Relaxed structures: CuSbTe2

In CuSbTe2, every Te atom was replaced by S or Se. Each began in the structure of CuSbTe2, and the atoms and the lattice relaxed within its symmetry.

CuSbTe2 (P3m1), unstable to distortion according to a learned potential, relaxed in LDA (VASP):
{"group": "P3m1", "cell": {"a": 4.201, "c": 7.78}, "sites": [["Cu", "1b", "1/3", "2/3", 0.9805], ["Sb", "1c", "2/3", "1/3", 0.5342], ["Te", "1b", "1/3", "2/3", 0.3071], ["Te", "1c", "2/3", "1/3", 0.9183]]}

CuSbS2 (P3m1), unstable to distortion according to a learned potential, relaxed in LDA (VASP):
{"group": "P3m1", "cell": {"a": 3.66, "c": 7.164}, "sites": [["Cu", "1b", "1/3", "2/3", 0.9911], ["S", "1b", "1/3", "2/3", 0.3003], ["S", "1c", "2/3", "1/3", 0.9138], ["Sb", "1c", "2/3", "1/3", 0.5347]]}

CuSbSe2 (P3m1), unstable to distortion according to a learned potential, relaxed in PBEsol (GPAW) (doubtful):
{"group": "P3m1", "cell": {"a": 3.984, "c": 7.294}, "sites": [["Cu", "1b", "1/3", "2/3", 0.9806], ["Sb", "1c", "2/3", "1/3", 0.5342], ["Se", "1b", "1/3", "2/3", 0.3087], ["Se", "1c", "2/3", "1/3", 0.9165]]}

CuSbSe2 (P3m1), unstable to distortion according to a learned potential, relaxed in LDA (VASP):
{"group": "P3m1", "cell": {"a": 3.913, "c": 7.322}, "sites": [["Cu", "1b", "1/3", "2/3", 0.9831], ["Sb", "1c", "2/3", "1/3", 0.5346], ["Se", "1b", "1/3", "2/3", 0.3051], ["Se", "1c", "2/3", "1/3", 0.9172]]}
